Relaxed structures: Na4MnFeCl8

The amount of Pb in Na4MnFeCl8 was varied, by putting it in place of one Na atom (7-fold site) in cells of 28 and 14 atoms. In each cell the atoms and the lattice relaxed.

Pb substituting for Na (7-fold site) in Na4MnFeCl8 (P2/m), 12.5% Pb, spin-polarized, relaxed in PBEsol (GPAW):
28
Lattice="0 -7.5752 0 6.9284 -3.7876 -0.0345 -0.0608 3.7876 11.7386" pbc="T T T"
Fe 6.865 -11.194 0.017
Fe 6.865 -7.744 0.017
Cl 5.376 -5.681 0.523
Cl 5.22 -9.469 0.569
Na 2.902 -5.681 1.975
Na 2.813 -1.894 2.083
Cl 0.876 -3.81 2.257
Cl 0.876 0.023 2.257
Cl 4.288 -7.573 3.503
Na 6.319 -5.681 3.535
Cl 4.288 -3.79 3.503
Na 6.321 -9.469 3.571
Cl 1.825 -1.894 5.342
Cl 1.807 -5.681 5.384
Mn 3.478 -7.571 5.793
Mn 3.478 -3.792 5.793
Cl 5.1 -5.681 6.334
Cl 5.116 -1.894 6.343
Na 0.553 -1.894 7.953
Cl 2.678 -3.727 8.186
Cl 2.678 -0.061 8.186
Pb 0.577 1.894 8.214
Cl 5.977 -7.483 9.455
Cl 5.977 -3.88 9.455
Na 3.936 -5.681 9.8
Na 3.991 -1.894 9.865
Cl 1.431 1.894 11.004
Cl 1.524 -1.894 11.167

Pb substituting for Na (7-fold site) in Na4MnFeCl8 (P2/m), 25% Pb, spin-polarized, relaxed in PBEsol (GPAW):
14
Lattice="0 -3.6389 0 -7.1192 0 0.0277 0.0489 0 -12.131" pbc="T T T"
Fe 0.015 0 -12.017
Cl -1.624 -1.819 -11.409
Na -4.193 -1.819 -10.057
Cl -6.218 0 -9.726
Na -0.744 -1.819 -8.602
Cl -2.801 0 -8.48
Cl -5.148 -1.819 -6.534
Mn -3.441 0 -6.107
Cl -1.7 -1.819 -5.756
Pb -6.554 -1.819 -4.025
Cl -4 0 -3.692
Cl -0.956 0 -2.08
Na -3.013 -1.819 -1.803
Cl -5.533 -1.819 -0.514
